Relaxed structures: Li4MoCrO8

One point defect at a time was put into Li4MoCrO8: Li vacancy (site 2 of 3); Cr-on-Li antisite (site 2 of 3). The perfect cell has 28 atoms. Its lattice was held, and the atoms relaxed.

A neutral Li vacancy (site 2 of 3) in Li4MoCrO8 (Amm2), 28-atom cell, spin-polarized, relaxed in PBEsol (Quantum ESPRESSO):
27
Lattice="0 -5.8061 0 6.2905 0 0 0 0 8.5401" pbc="T T T"
O 0 -4.462 0.294
O 0 -1.344 0.294
Cr 0 0 1.242
Li 3.145 0 1.438
O 1.698 -2.903 2.014
O 4.593 -2.903 2.014
O 1.351 0 2.187
O 4.939 0 2.187
Li 0 -2.903 2.846
Mo 3.145 -2.903 3.013
O 3.145 -4.299 4.113
O 3.145 -1.508 4.113
Li 1.546 0 4.323
Li 4.744 0 4.323
O 0 -4.2 4.453
O 0 -1.606 4.453
Cr 0 -2.903 5.477
Li 3.145 -2.903 5.713
O 1.729 0 6.269
O 4.562 0 6.269
O 1.356 -2.903 6.411
O 4.935 -2.903 6.411
Mo 3.145 0 7.285
O 3.145 -4.393 8.395
O 3.145 -1.413 8.395
Li 1.62 -2.903 8.52
Li 4.67 -2.903 8.52

A neutral Cr-on-Li antisite (site 2 of 3) in Li4MoCrO8 (Amm2), 28-atom cell, spin-polarized, relaxed in PBEsol (Quantum ESPRESSO):
28
Lattice="0 -5.8061 0 6.2905 0 0 0 0 8.5401" pbc="T T T"
Cr 0 0 1.286
Li 3.145 0 1.534
O 1.678 -2.903 2.019
O 4.613 -2.903 2.019
O 1.385 0 2.188
O 4.906 0 2.188
Li 0 -2.903 2.951
Mo 3.145 -2.903 3.001
O 3.145 -4.294 4.108
O 3.145 -1.512 4.108
Li 1.551 0 4.205
Li 4.739 0 4.205
O 0 -4.254 4.561
O 0 -1.552 4.561
Cr 0 -2.903 5.554
Li 3.145 -2.903 5.702
O 1.714 0 6.297
O 4.577 0 6.297
O 1.381 -2.903 6.478
O 4.909 -2.903 6.478
Cr 0 0 7.083
Mo 3.145 0 7.381
O 3.145 -4.402 8.449
O 3.145 -1.404 8.449
O 0 -4.585 8.513
Li 1.518 -2.903 8.526
Li 4.773 -2.903 8.526
O 0 -1.222 8.513
